Relaxed structures: MgZn7S5Se3

One point defect at a time was put into MgZn7S5Se3: S vacancy (site 5 of 5); Zn vacancy (site 1 of 7); Zn vacancy (site 5 of 7). The perfect cell has 32 atoms. Its lattice was held, and the atoms relaxed.

MgZn7S5Se3 (Cm), relaxed in r2SCAN:
{"group": "Cm", "cell": {"a": 26.425, "b": 3.907, "c": 6.767, "beta": 104.69}, "sites": [["Mg", "2a", 0.122, 0, 0.777], ["S", "2a", 0.0895, 0.5, 0.5774], ["S", "2a", 0.2196, 0.5, 0.3871], ["S", "2a", 0.3442, 0, 0.3474], ["S", "2a", 0.4668, 0.5, 0.3032], ["S", "2a", 0.4702, 0, 0.7999], ["Se", "2a", 0.0916, 0, 0.1009], ["Se", "2a", 0.2212, 0, 0.8909], ["Se", "2a", 0.3466, 0.5, 0.8454], ["Zn", "2a", 0.127, 0.5, 0.301], ["Zn", "2a", 0.2517, 0.5, 0.7416], ["Zn", "2a", 0.2521, 0, 0.2648], ["Zn", "2a", 0.3749, 0.5, 0.2196], ["Zn", "2a", 0.3789, 0, 0.7017], ["Zn", "2a", 0.4956, 0.5, 0.9995], ["Zn", "2a", 0.4981, 0, 0.4925]]}

MgZn7S5Se3 (Cm), relaxed in PBEsol:
{"group": "Cm", "cell": {"a": 26.276, "b": 3.884, "c": 6.729, "beta": 104.64}, "sites": [["Mg", "2a", 0.378, 0.5, 0.2236], ["S", "2a", 0.0296, 0.5, 0.2002], ["S", "2a", 0.0334, 0, 0.6972], ["S", "2a", 0.1558, 0.5, 0.6522], ["S", "2a", 0.2804, 0, 0.6126], ["S", "2a", 0.4109, 0, 0.4248], ["Se", "2a", 0.1533, 0, 0.1543], ["Se", "2a", 0.2783, 0.5, 0.1077], ["Se", "2a", 0.4086, 0.5, 0.8986], ["Zn", "2a", 0.0022, 0.5, 0.5083], ["Zn", "2a", 0.0045, 0, 0.0007], ["Zn", "2a", 0.1209, 0.5, 0.2982], ["Zn", "2a", 0.1252, 0, 0.78], ["Zn", "2a", 0.2478, 0.5, 0.7338], ["Zn", "2a", 0.2482, 0, 0.2585], ["Zn", "2a", 0.3728, 0, 0.6992]]}

MgZn7S5Se3 (Cm), relaxed in r2SCAN+D3(BJ):
{"group": "Cm", "cell": {"a": 26.289, "b": 3.886, "c": 6.731, "beta": 104.67}, "sites": [["Mg", "2a", 0.122, 0, 0.777], ["S", "2a", 0.0895, 0.5, 0.5773], ["S", "2a", 0.2196, 0.5, 0.387], ["S", "2a", 0.3442, 0, 0.3474], ["S", "2a", 0.4667, 0.5, 0.3032], ["S", "2a", 0.4703, 0, 0.7999], ["Se", "2a", 0.0915, 0, 0.1007], ["Se", "2a", 0.2212, 0, 0.8911], ["Se", "2a", 0.3466, 0.5, 0.8455], ["Zn", "2a", 0.1271, 0.5, 0.3009], ["Zn", "2a", 0.2517, 0.5, 0.7416], ["Zn", "2a", 0.2521, 0, 0.2651], ["Zn", "2a", 0.3748, 0.5, 0.2197], ["Zn", "2a", 0.379, 0, 0.7017], ["Zn", "2a", 0.4956, 0.5, 0.9995], ["Zn", "2a", 0.498, 0, 0.4924]]}

A neutral S vacancy (site 5 of 5) in MgZn7S5Se3 (Cm), 32-atom cell, relaxed in r2SCAN:
31
Lattice="0 7.8138 0 1.7243 -3.9069 -6.5438 -13.2123 1.9535 -0.0169" pbc="T T T"
Se -9.209 -1.899 -5.885
Se -9.206 1.897 -5.885
Zn -1.933 -0.012 -5.107
Zn -1.943 3.918 -5.096
Zn -5.338 1.922 -4.808
Zn -5.35 5.893 -4.809
S 0.387 -0.019 -4.566
Zn -8.673 3.906 -4.63
S 0.384 3.925 -4.563
S -3.007 -1.947 -4.29
S -2.993 1.946 -4.29
Zn -9.021 0 -4.199
S -6.459 0.001 -3.986
S -6.368 3.906 -4.021
Zn -12.178 -0.001 -3.353
Zn 0.837 1.953 -3.33
S -10.107 3.906 -2.779
Zn -2.685 1.96 -1.967
Zn -2.634 5.853 -1.981
Zn -6.076 -0.007 -1.695
Zn -6.148 3.914 -1.698
Mg -9.629 1.852 -1.57
Mg -9.64 5.968 -1.579
S -0.348 5.859 -1.365
S -0.434 1.956 -1.328
Se -3.784 3.92 -1.021
Se -3.743 7.8 -1.008
Se -7.207 1.936 -0.735
Se -7.222 5.879 -0.733
Zn -0.055 3.914 -0.025
Zn -0.061 7.807 -0.025

A neutral S vacancy (site 5 of 5) in MgZn7S5Se3 (Cm), 32-atom cell, relaxed in PBEsol:
31
Lattice="0 7.7686 0 1.7121 -3.8843 -6.5077 -13.1378 1.9421 -0.0218" pbc="T T T"
Se -9.15 -1.889 -5.868
Se -9.146 1.887 -5.868
Zn -1.926 -0.012 -5.07
Zn -1.934 3.896 -5.057
Zn -5.305 1.921 -4.788
Zn -5.318 5.848 -4.788
Zn -8.632 3.883 -4.606
S 0.38 -0.02 -4.529
S 0.379 3.903 -4.526
S -2.981 1.936 -4.262
S -2.995 5.832 -4.259
Zn -8.874 0 -4.242
S -6.407 0.001 -3.964
S -6.339 3.883 -3.999
Zn -12.149 0 -3.318
Zn 0.84 1.942 -3.301
S -10.048 3.884 -2.765
Zn -2.67 1.951 -1.951
Zn -2.625 5.816 -1.961
Zn -6.042 -0.007 -1.674
Zn -6.126 3.891 -1.688
Mg -9.593 1.771 -1.63
Mg -9.604 6.003 -1.638
S -0.432 1.945 -1.313
S -0.356 5.824 -1.332
Se -3.773 3.895 -1.007
Se -3.721 7.757 -0.993
Se -7.178 1.922 -0.733
Se -7.194 5.848 -0.732
Zn -0.054 3.884 -0.009
Zn -0.061 7.77 -0.011

A neutral S vacancy (site 5 of 5) in MgZn7S5Se3 (Cm), 32-atom cell, relaxed in r2SCAN+D3(BJ):
31
Lattice="0 7.7715 0 1.7143 -3.8858 -6.5086 -13.1442 1.9429 -0.019" pbc="T T T"
Se -9.171 -1.892 -5.855
Se -9.168 1.889 -5.855
Zn -1.913 -0.017 -5.072
Zn -1.929 3.902 -5.061
Zn -5.315 1.909 -4.783
Zn -5.333 5.863 -4.784
Zn -8.625 3.884 -4.6
S 0.393 -0.033 -4.534
S 0.386 3.917 -4.531
S -3.003 -1.935 -4.27
S -2.982 1.934 -4.271
Zn -8.981 -0.001 -4.204
S -6.45 0.002 -3.963
S -6.337 3.884 -3.997
Zn -11.991 -0.002 -3.319
Zn 0.822 1.943 -3.325
S -10.061 3.885 -2.765
Zn -2.674 1.95 -1.957
Zn -2.604 5.821 -1.976
Zn -6.044 -0.009 -1.681
Zn -6.118 3.894 -1.683
Mg -9.597 1.838 -1.567
Mg -9.61 5.942 -1.576
S -0.328 5.827 -1.374
S -0.433 1.945 -1.323
Se -3.764 3.903 -1.012
Se -3.722 7.754 -1.001
Se -7.184 1.923 -0.734
Se -7.202 5.849 -0.731
Zn -0.071 3.901 -0.028
Zn -0.078 7.757 -0.028

A neutral Zn vacancy (site 1 of 7) in MgZn7S5Se3 (Cm), 32-atom cell, spin-polarized, relaxed in r2SCAN:
31
Lattice="0 7.8138 0 1.7243 -3.9069 -6.5438 -13.2123 1.9535 -0.0169" pbc="T T T"
Zn 1.577 -0.017 -6.535
Zn 1.571 3.933 -6.535
Se -9.241 1.956 -5.902
Se -9.249 5.861 -5.895
Zn -1.983 0.03 -5.12
Zn -1.986 3.874 -5.123
Zn -5.238 1.952 -4.841
Zn -5.276 5.858 -4.819
Zn -8.656 0.003 -4.584
Zn -8.667 3.907 -4.575
S 0.305 0.009 -4.54
S 0.302 3.903 -4.54
S -3.001 1.952 -4.308
S -2.989 5.859 -4.275
S -6.349 0.006 -4.032
S -6.353 3.897 -4.032
Zn 0.791 -1.951 -3.312
Zn 0.752 1.957 -3.264
S -10.131 0.001 -2.783
S -10.144 3.906 -2.778
Zn -2.701 5.86 -1.942
Zn -6.038 0.011 -1.707
Zn -6.035 3.886 -1.708
Mg -9.616 1.954 -1.477
Mg -9.605 5.86 -1.485
S -0.451 1.96 -1.253
S -0.454 5.864 -1.286
Se -3.727 0.081 -1.043
Se -3.723 3.823 -1.041
Se -7.146 5.855 -0.765
Se -7.17 1.951 -0.736

A neutral Zn vacancy (site 1 of 7) in MgZn7S5Se3 (Cm), 32-atom cell, spin-polarized, relaxed in PBEsol (doubtful):
31
Lattice="0 7.7686 0 1.7121 -3.8843 -6.5077 -13.1378 1.9421 -0.0218" pbc="T T T"
Se -9.193 1.944 -5.868
Se -9.202 5.824 -5.855
Zn -1.971 0.035 -5.097
Zn -1.971 3.853 -5.093
Zn -5.205 1.943 -4.814
Zn -5.246 5.824 -4.786
Zn -8.608 0.003 -4.56
S 0.301 0.009 -4.522
Zn -8.619 3.88 -4.549
S 0.298 3.876 -4.518
S -2.988 1.943 -4.264
S -2.972 5.828 -4.247
S -6.313 0.009 -4.011
S -6.317 3.873 -4.009
Zn 0.769 -1.941 -3.298
Zn 0.726 1.942 -3.224
S -10.089 0.002 -2.783
S -10.102 3.882 -2.776
Zn -2.683 5.827 -1.919
Zn -5.984 0.019 -1.701
Zn -5.983 3.865 -1.699
Mg -9.564 1.944 -1.473
Mg -9.546 5.825 -1.484
S -0.531 1.942 -1.274
S -0.45 5.827 -1.273
Se -3.682 3.766 -1.051
Se -3.684 0.118 -1.048
Se -7.083 5.825 -0.762
Se -7.118 1.942 -0.726
Zn -0.147 0.054 -0.006
Zn -0.144 3.831 -0.01

A neutral Zn vacancy (site 1 of 7) in MgZn7S5Se3 (Cm), 32-atom cell, spin-polarized, relaxed in r2SCAN+D3(BJ):
31
Lattice="0 7.7715 0 1.7143 -3.8858 -6.5086 -13.1442 1.9429 -0.019" pbc="T T T"
Zn 1.558 -3.855 -6.504
Zn 1.564 -0.024 -6.505
Se -9.197 1.943 -5.876
Se -9.206 5.83 -5.867
Zn -1.976 0.031 -5.096
Zn -1.979 3.853 -5.098
Zn -5.207 1.943 -4.811
Zn -5.252 5.826 -4.793
Zn -8.61 0.003 -4.56
Zn -8.627 3.884 -4.552
S 0.303 0.009 -4.517
S 0.299 3.881 -4.516
S -2.982 1.942 -4.264
S -2.976 5.828 -4.252
S -6.316 0.007 -4.012
S -6.324 3.875 -4.012
Zn 0.785 -1.942 -3.294
Zn 0.739 1.946 -3.242
S -10.08 0 -2.769
S -10.098 3.886 -2.764
Zn -2.691 5.828 -1.927
Zn -5.997 0.016 -1.698
Zn -5.995 3.863 -1.699
Mg -9.567 1.944 -1.471
Mg -9.546 5.828 -1.477
S -0.482 1.947 -1.257
S -0.451 5.831 -1.278
Se -3.692 0.104 -1.045
Se -3.689 3.78 -1.044
Se -7.098 5.824 -0.76
Se -7.135 1.941 -0.732

A neutral Zn vacancy (site 5 of 7) in MgZn7S5Se3 (Cm), 32-atom cell, relaxed in r2SCAN:
31
Lattice="0 7.8138 0 1.7243 -3.9069 -6.5438 -13.2123 1.9535 -0.0169" pbc="T T T"
Zn 1.593 3.909 -6.507
Se -9.25 1.953 -5.906
Se -9.221 5.861 -5.915
Zn -1.984 0.001 -5.054
Zn -5.255 1.93 -4.777
Zn -5.255 5.879 -4.778
Zn -8.674 -0.002 -4.583
S 0.318 0.001 -4.571
Zn -8.652 3.908 -4.59
S 0.279 3.908 -4.62
S -3.022 -1.909 -4.25
S -3.022 1.91 -4.249
S -6.384 -0.002 -3.985
S -6.351 3.904 -4.014
Zn 0.807 2.016 -3.397
Zn 0.798 5.799 -3.397
S -10.133 -0.002 -2.786
S -10.119 3.909 -2.794
Zn -2.658 1.935 -1.986
Zn -2.662 5.882 -1.986
Zn -6.048 -0.003 -1.664
Zn -6.098 3.905 -1.697
Mg -9.603 1.955 -1.5
Mg -9.609 5.859 -1.485
S -0.428 1.952 -1.334
S -0.432 5.866 -1.332
Se -3.773 3.908 -1.003
Se -3.753 7.816 -0.948
Se -7.168 1.95 -0.706
Se -7.17 5.858 -0.704
Zn -0.142 3.909 -0.022

A neutral Zn vacancy (site 5 of 7) in MgZn7S5Se3 (Cm), 32-atom cell, relaxed in PBEsol:
31
Lattice="0 7.7686 0 1.7121 -3.8843 -6.5077 -13.1378 1.9421 -0.0218" pbc="T T T"
Zn 1.58 3.888 -6.473
Se -9.207 1.94 -5.875
Se -9.175 5.829 -5.885
Zn -1.989 0.001 -5.022
Zn -5.219 1.917 -4.74
Zn -5.22 5.845 -4.742
Zn -8.613 -0.002 -4.558
S 0.307 0.002 -4.553
Zn -8.597 3.885 -4.571
S 0.238 3.886 -4.614
S -2.994 1.919 -4.234
S -2.993 5.849 -4.235
S -6.341 -0.003 -3.954
S -6.315 3.881 -3.992
Zn 0.782 -2.006 -3.391
Zn 0.79 2.009 -3.392
S -10.091 -0.004 -2.794
S -10.078 3.89 -2.804
Zn -2.649 1.909 -1.976
Zn -2.653 5.863 -1.976
Zn -6.058 3.882 -1.687
Zn -5.994 -0.004 -1.646
Mg -9.547 1.944 -1.506
Mg -9.552 5.825 -1.486
S -0.424 1.94 -1.333
S -0.428 5.835 -1.331
Se -3.745 3.885 -0.996
Se -3.722 7.771 -0.891
Se -7.12 1.937 -0.694
Se -7.12 5.825 -0.692
Zn -0.149 3.886 -0.028

A neutral Zn vacancy (site 5 of 7) in MgZn7S5Se3 (Cm), 32-atom cell, relaxed in r2SCAN+D3(BJ):
31
Lattice="0 7.7715 0 1.7143 -3.8858 -6.5086 -13.1442 1.9429 -0.019" pbc="T T T"
Zn 1.579 3.889 -6.474
Se -9.203 1.941 -5.877
Se -9.178 5.83 -5.884
Zn -1.983 0.001 -5.025
Zn -5.218 1.923 -4.752
Zn -5.219 5.843 -4.754
Zn -8.618 -0.002 -4.557
Zn -8.604 3.887 -4.568
S 0.257 3.887 -4.601
S 0.313 0.002 -4.547
S -2.99 1.922 -4.238
S -2.99 5.849 -4.239
S -6.34 -0.003 -3.963
S -6.318 3.883 -3.996
Zn 0.787 -2.003 -3.38
Zn 0.795 2.006 -3.381
S -10.085 -0.004 -2.777
S -10.074 3.89 -2.785
Zn -2.653 1.916 -1.977
Zn -2.657 5.859 -1.978
Zn -6.007 -0.003 -1.65
Zn -6.067 3.884 -1.688
Mg -9.559 1.944 -1.496
Mg -9.559 5.828 -1.479
S -0.427 1.941 -1.327
S -0.431 5.836 -1.325
Se -3.753 3.886 -0.997
Se -3.731 7.774 -0.905
Se -7.136 1.939 -0.704
Se -7.135 5.828 -0.702
Zn -0.144 3.888 -0.022
